Relaxed structures: NaLuS2

In NaLuS2, every Lu atom was replaced by V, La or Bi. Each began in the structure of NaLuS2, and the atoms and the lattice relaxed within its symmetry.

NaLuS2 (R-3m), relaxed in revPBE (SIESTA):
{"group": "R-3m", "cell": {"a": 3.94, "c": 20.388}, "sites": [["Lu", "3b", 0, 0, 0.5], ["Na", "3a", 0, 0, 0], ["S", "6c", 0, 0, 0.2402]]}

NaVS2 (R-3m), spin-polarized, not the ground state, unstable to distortion according to a learned potential, relaxed in revPBE (SIESTA):
{"group": "R-3m", "cell": {"a": 3.633, "c": 19.901}, "sites": [["Na", "3a", 0, 0, 0], ["S", "6c", 0, 0, 0.2342], ["V", "3b", 0, 0, 0.5]]}

NaLaS2 (R-3m), relaxed in revPBE (SIESTA):
{"group": "R-3m", "cell": {"a": 4.27, "c": 20.462}, "sites": [["La", "3b", 0, 0, 0.5], ["Na", "3a", 0, 0, 0], ["S", "6c", 0, 0, 0.2439]]}

NaBiS2 (R-3m), relaxed in revPBE (SIESTA):
{"group": "R-3m", "cell": {"a": 4.13, "c": 20.827}, "sites": [["Bi", "3b", 0, 0, 0.5], ["Na", "3a", 0, 0, 0], ["S", "6c", 0, 0, 0.2453]]}

NaLaS2 (R-3m), held on the lattice of NaLuS2, relaxed in PBEsol (VASP):
{"group": "R-3m", "cell": {"a": 3.852, "c": 19.759}, "sites": [["La", "3b", 0, 0, 0.5], ["Na", "3a", 0, 0, 0], ["S", "6c", 0, 0, 0.251]]}

NaLaS2 (R-3m), held on the lattice of NaLuS2, relaxed in revPBE (SIESTA):
{"group": "R-3m", "cell": {"a": 3.94, "c": 20.387}, "sites": [["La", "3b", 0, 0, 0.5], ["Na", "3a", 0, 0, 0], ["S", "6c", 0, 0, 0.2496]]}
